SbNbCl8 (Cmmm)

SbNbCl8 was modelled from SbNbF8 (P-1; itself made from RuF4 by substitution) by replacing F by Cl.

Method
PBE+D3(BJ): plane-wave DFT (VASP), gave the structure
PBE0@PBE: hybrid DFT (GPAW), at the PBE+D3(BJ) geometry
rSCAN: meta-GGA DFT (VASP), at the PBE+D3(BJ) geometry

Computing times, on virtual CPUs of a shared server
Method | k-points | One run
PBE+D3(BJ) (VASP) | 4×5×5 | not given
rSCAN (VASP) | 4×5×5 | not given
PBE0@PBE (GPAW) | 2×3×3 | 2.4 min on 4 CPUs
One run is the wall time to compute the 10-atom cell from scratch, at fixed geometry with those k-points, plus any analysis of its bands, orbitals and charges, which differs between methods.

A machine-learned potential finds that this structure, once disturbed, distorts and gains at least 158 meV per atom. The PBE0@PBE k-mesh misses a band edge, which was reached by a step of 0.08 eV along the PBE+D3(BJ) bands.

Structure
The crystal is orthorhombic, Cmmm (No. 65), with a = 7.257 Å, b = 9.939 Å, c = 7.452 Å. Its sites are Cl 8o (0.265, 0, 0.273), 4j (0, 0.268, 1/2), 4i (0, 0.249, 0); Nb 2c (0, 1/2, 1/2); Sb 2a (0, 0, 0). Nb has 6 Cl at 2.31 to 2.40 Å; Sb has 6 Cl at 2.47 to 2.80 Å.

Properties
Property | Method and value
Band gap (eV) | PBE+D3(BJ) gives 0.79, PBE0@PBE gives 2.54, rSCAN gives 0.88
Formation energy (eV/atom) | PBE+D3(BJ) gives −1.031
Volume per atom (Å³) | PBE+D3(BJ) gives 26.87
Harmonic-mean hole mass (m_e) | PBE+D3(BJ) gives 0.77

In PBE+D3(BJ) the gap is nearly direct; the valence edge is mainly Cl p; the conduction edge is mainly Nb d. Local-orbital optB88-vdW in the program CP2K disagrees on the harmonic-mean hole mass, giving 1.05 m_e.